Computed properties of AuCoIn2Sn6 (C2)

AuCoIn2Sn6 was modelled from AuCuIn2Sn6 (C2; itself made from AuSn4 by substitution) by replacing Cu by Co.

How was it computed?
We optimised the atoms and lattice with plane-wave PBEsol in GPAW, keeping the symmetry. For comparison we relaxed it with the machine-learned potential PET-OMat-S.

Computing times, on virtual CPUs of a shared server
Method | k-points | One run
PBEsol (GPAW) | 5×5×5 | 2.5 min on 8 CPUs
r2SCAN (VASP) | 5×5×5 | not given
PET-OMat-S | n/a | under 1 s on 1 CPU
One run is the wall time to compute the 10-atom cell from scratch, at fixed geometry with those k-points, plus any analysis of its bands, orbitals and charges, which differs between methods.

The density of states is a broadened average over interpolated bands, and can be 20% or more from the value at the Fermi level itself. In a related crystal, the density of states at E_F still moved on a denser k-mesh. The properties listed below are for a state with no moment on Co.

Where are the atoms?
The crystal is monoclinic (C2). Its primitive cell in fractional coordinates:
a, b, c = 6.57, 6.57, 6.255 Å; α, β, γ = 90.19°, 90.19°, 121.83°
Co 0.0112 0.9888 0
In 0.0397 0.2868 0.6867
In 0.7132 0.9603 0.3133
Sn 0.5791 0.811 0.8318
Sn 0.189 0.4209 0.1682
Sn 0.9864 0.7091 0.6815
Sn 0.2909 0.0136 0.3185
Sn 0.4454 0.1863 0.8458
Sn 0.8137 0.5546 0.1542
Au 0.5118 0.4882 0.5

What does the calculation predict?
Method | Formation energy (eV/atom) | Volume per atom (Å³) | Bulk modulus (GPa) | Density of states at E_F (states/eV per atom)
PBEsol | −0.116 | 22.94 | n/a | 0.46
PET-OMat-S | −0.085 | 24.36 | 51 | n/a

It has no band gap in PBEsol, and the states at the Fermi level are mainly Sn p and Co d.

What is known of its stability?
At 0 K, PET-OMat-S finds no imaginary vibration in a supercell of 80 atoms.